Relaxed structures: Pb3ZrTi2O9

In Pb3ZrTi2O9, one Ti atom in 4 (site 2 of 2) was replaced by Fe or In. All runs used one cell of 30 atoms, in which the atoms and the lattice relaxed.

Fe substituting for Ti (site 2 of 2) in Pb3ZrTi2O9 (P4mm), 1 in 4, spin-polarized, relaxed in PBE (VASP):
30
Lattice="3.9453 -3.9453 0 3.9453 3.9453 0 -3.9453 0 13.3231" pbc="T T T"
Pb 0 0 0.374
Pb 3.945 0 0.374
O 3.931 -1.973 1.992
O 1.973 -0.015 1.992
O 5.918 0.015 1.992
O 3.96 1.973 1.992
Zr 1.973 1.973 2.583
Zr 1.973 -1.973 2.651
O 1.973 1.973 4.532
O 1.973 -1.973 4.601
Pb 0 0 5.247
Pb 3.945 0 5.247
O -0.006 -1.973 6.788
O -1.973 -0.006 6.788
O 1.973 0.006 6.788
O 0.006 1.973 6.788
Ti 1.973 -1.973 7.154
Ti 1.973 1.973 7.181
O 1.973 -1.973 8.914
O 1.973 1.973 8.95
Pb 0 0 9.527
Pb 3.945 0 9.527
O -0.022 -1.973 11.036
O -1.973 -0.022 11.036
O 1.973 0.022 11.036
O 0.022 1.973 11.036
Fe 1.973 1.973 11.274
Ti 1.973 -1.973 11.393
O 1.973 1.973 12.972
O 1.973 -1.973 13.149

In substituting for Ti (site 2 of 2) in Pb3ZrTi2O9 (P4mm), 1 in 4, relaxed in PBE (VASP):
30
Lattice="3.9294 -3.9343 0.0099 3.9286 3.9335 -0.0002 -3.9108 -0.0186 14.3572" pbc="T T T"
O 2.016 -1.744 0.194
Pb 0.044 -0.16 0.628
Pb 3.899 -0.125 0.613
O 3.871 1.712 2.197
O 6.169 -0.01 2.284
O 3.918 -1.581 2.42
O 1.591 0.037 2.374
Zr 1.929 -1.984 2.831
Zr 1.952 1.977 2.949
O 1.811 -2.045 4.787
O 2.061 2.002 4.888
Pb -0.006 -0.064 5.655
Pb 3.968 0.05 5.665
O 3.926 -1.974 7.161
O 1.961 -0.012 7.165
O 5.892 -0.003 7.179
O 3.933 1.959 7.18
Ti 1.988 -1.965 7.629
Ti 1.948 1.953 7.612
O 1.933 1.951 9.349
O 2.003 -1.958 9.364
Pb 0.009 0.005 10.329
Pb 3.931 -0.02 10.336
O 0.081 -1.97 11.773
O 1.965 -0.083 11.812
O -1.963 0.075 11.775
O -0.074 1.964 11.816
Ti 1.955 -1.981 12.365
In 1.977 1.96 12.478
O 1.907 -1.985 14.143
